Relaxed structures: LiRhSe2

Films of LiRhSe2 with (10-10) faces were cut to different thicknesses. Each has the bulk's composition, and bare surfaces. The in-plane lattice was held at the bulk's, and all atoms relaxed.

LiRhSe2 (P-3m1), relaxed in N12 (VASP):
{"group": "P-3m1", "cell": {"a": 3.753, "c": 5.728}, "sites": [["Li", "1a", 0, 0, 0], ["Rh", "1b", 0, 0, 0.5], ["Se", "2d", "1/3", "2/3", 0.2852]]}

The (10-10) surface of LiRhSe2 (P-3m1), 6.5 Å film, relaxed in r2SCAN (VASP):
8
Lattice="3.7543 0 0 0 5.8906 0 0 0 18.4274" pbc="T T F"
Se 0 1.579 6.633
Rh 1.877 2.821 7.648
Li 1.877 0.048 7.698
Se 0 4.177 8.594
Se 1.877 1.714 9.834
Li 0 5.843 10.729
Rh 0 3.07 10.78
Se 1.877 4.312 11.794

The (10-10) surface of LiRhSe2 (P-3m1), 6.5 Å film, relaxed in PBEsol (VASP):
8
Lattice="3.7602 0 0 0 5.715 0 0 0 18.4274" pbc="T T F"
Se 0 1.608 6.643
Li 1.88 0.043 7.628
Rh 1.88 2.791 7.674
Se 0 4.096 8.595
Se 1.88 1.619 9.832
Rh 0 2.924 10.754
Li 0 5.672 10.799
Se 1.88 4.107 11.784

The (10-10) surface of LiRhSe2 (P-3m1), 6.5 Å film, relaxed in N12 (VASP):
8
Lattice="3.7529 0 0 0 5.7286 0 0 0 18.4274" pbc="T T F"
Se 0 1.588 6.646
Li 1.876 0.064 7.674
Rh 1.876 2.788 7.666
Se 0 4.087 8.598
Se 1.876 1.642 9.829
Rh 0 2.941 10.762
Li 0 5.665 10.754
Se 1.876 4.14 11.782

The (10-10) surface of LiRhSe2 (P-3m1), 9.8 Å film, relaxed in r2SCAN (VASP):
12
Lattice="3.7543 0 0 0 5.8906 0 0 0 21.6839" pbc="T T F"
Se 0 1.632 6.595
Li 1.877 0.009 7.588
Rh 1.877 2.809 7.666
Se 0 4.225 8.633
Se 1.877 1.697 9.786
Li 0 0 10.842
Rh 0 2.945 10.842
Se 1.877 4.194 11.898
Se 0 1.666 13.05
Rh 1.877 3.082 14.018
Li 1.877 5.881 14.096
Se 0 4.258 15.089

The (10-10) surface of LiRhSe2 (P-3m1), 9.8 Å film, relaxed in PBEsol (VASP):
12
Lattice="3.7602 0 0 0 5.715 0 0 0 21.6839" pbc="T T F"
Se 0 1.633 6.583
Li 1.88 5.714 7.54
Rh 1.88 2.75 7.661
Se 0 4.102 8.629
Se 1.88 1.644 9.792
Li 0 0 10.842
Rh 0 2.857 10.842
Se 1.88 4.071 11.892
Se 0 1.613 13.054
Rh 1.88 2.965 14.023
Li 1.88 0.001 14.144
Se 0 4.082 15.101

The (10-10) surface of LiRhSe2 (P-3m1), 9.8 Å film, relaxed in N12 (VASP):
12
Lattice="3.7529 0 0 0 5.7286 0 0 0 21.6839" pbc="T T F"
Se 0 1.622 6.59
Li 1.876 0.016 7.575
Rh 1.876 2.753 7.667
Se 0 4.104 8.633
Se 1.876 1.653 9.794
Li 0 0 10.842
Rh 0 2.864 10.842
Se 1.876 4.075 11.89
Se 0 1.625 13.051
Rh 1.876 2.976 14.017
Li 1.876 5.713 14.109
Se 0 4.107 15.094

The (10-10) surface of LiRhSe2 (P-3m1), 13.0 Å film, relaxed in r2SCAN (VASP):
16
Lattice="3.7543 0 0 0 5.8906 0 0 0 24.9403" pbc="T T F"
Se 0 1.605 6.6
Li 1.877 5.882 7.598
Rh 1.877 2.792 7.666
Se 0 4.197 8.64
Se 1.877 1.683 9.784
Rh 0 2.906 10.838
Li 0 5.804 10.8
Se 1.877 4.231 11.912
Se 0 1.66 13.029
Li 1.877 0.087 14.14
Rh 1.877 2.985 14.102
Se 0 4.208 15.157
Se 1.877 1.693 16.3
Li 0 0.008 17.343
Rh 0 3.099 17.274
Se 1.877 4.286 18.341

The (10-10) surface of LiRhSe2 (P-3m1), 13.0 Å film, relaxed in PBEsol (VASP):
16
Lattice="3.7602 0 0 0 5.715 0 0 0 24.9403" pbc="T T F"
Se 0 1.604 6.586
Li 1.88 5.698 7.532
Rh 1.88 2.743 7.657
Se 0 4.077 8.641
Se 1.88 1.634 9.773
Rh 0 2.815 10.836
Li 0 5.656 10.805
Se 1.88 4.095 11.904
Se 0 1.62 13.036
Li 1.88 0.059 14.136
Rh 1.88 2.9 14.104
Se 0 4.081 15.167
Se 1.88 1.638 16.299
Rh 0 2.972 17.284
Li 0 0.017 17.408
Se 1.88 4.111 18.355

The (10-10) surface of LiRhSe2 (P-3m1), 13.0 Å film, relaxed in N12 (VASP):
16
Lattice="3.7529 0 0 0 5.7286 0 0 0 24.9403" pbc="T T F"
Se 0 1.581 6.599
Li 1.876 5.72 7.585
Rh 1.876 2.734 7.665
Se 0 4.068 8.644
Se 1.876 1.635 9.782
Rh 0 2.818 10.839
Li 0 5.644 10.795
Se 1.876 4.1 11.902
Se 0 1.629 13.038
Li 1.876 0.084 14.145
Rh 1.876 2.911 14.101
Se 0 4.093 15.159
Se 1.876 1.661 16.296
Rh 0 2.995 17.275
Li 0 0.009 17.355
Se 1.876 4.148 18.342

The (10-10) surface of LiRhSe2 (P-3m1), 16.3 Å film, relaxed in r2SCAN (VASP):
20
Lattice="3.7543 0 0 0 5.8906 0 0 0 28.1968" pbc="T T F"
Se 0 1.628 6.597
Li 1.877 0.004 7.579
Rh 1.877 2.808 7.67
Se 0 4.216 8.64
Se 1.877 1.696 9.786
Rh 0 2.919 10.843
Li 0 5.819 10.794
Se 1.877 4.228 11.928
Se 0 1.662 13.02
Li 1.877 0 14.098
Rh 1.877 2.945 14.098
Se 0 4.229 15.177
Se 1.877 1.663 16.269
Li 0 0.072 17.403
Rh 0 2.972 17.354
Se 1.877 4.195 18.411
Se 0 1.675 19.557
Rh 1.877 3.083 20.527
Li 1.877 5.887 20.618
Se 0 4.262 21.6

The (10-10) surface of LiRhSe2 (P-3m1), 16.3 Å film, relaxed in PBEsol (VASP):
20
Lattice="3.7602 0 0 0 5.715 0 0 0 28.1968" pbc="T T F"
Se 0 1.609 6.578
Li 1.88 5.693 7.52
Rh 1.88 2.734 7.659
Se 0 4.075 8.636
Se 1.88 1.629 9.776
Rh 0 2.813 10.839
Li 0 5.645 10.8
Se 1.88 4.078 11.917
Se 0 1.612 13.026
Li 1.88 0 14.098
Rh 1.88 2.857 14.098
Se 0 4.103 15.171
Se 1.88 1.637 16.279
Li 0 0.07 17.396
Rh 0 2.902 17.358
Se 1.88 4.086 18.421
Se 0 1.64 19.561
Rh 1.88 2.981 20.538
Li 1.88 0.022 20.677
Se 0 4.106 21.619

The (10-10) surface of LiRhSe2 (P-3m1), 16.3 Å film, relaxed in N12 (VASP):
20
Lattice="3.7529 0 0 0 5.7286 0 0 0 28.1968" pbc="T T F"
Se 0 1.608 6.593
Li 1.876 0.006 7.568
Rh 1.876 2.748 7.67
Se 0 4.088 8.645
Se 1.876 1.648 9.784
Rh 0 2.83 10.844
Li 0 5.662 10.806
Se 1.876 4.09 11.924
Se 0 1.622 13.026
Li 1.876 0 14.098
Rh 1.876 2.864 14.098
Se 0 4.107 15.171
Se 1.876 1.638 16.273
Li 0 0.066 17.39
Rh 0 2.898 17.353
Se 1.876 4.081 18.413
Se 0 1.641 19.551
Rh 1.876 2.98 20.527
Li 1.876 5.722 20.629
Se 0 4.12 21.604
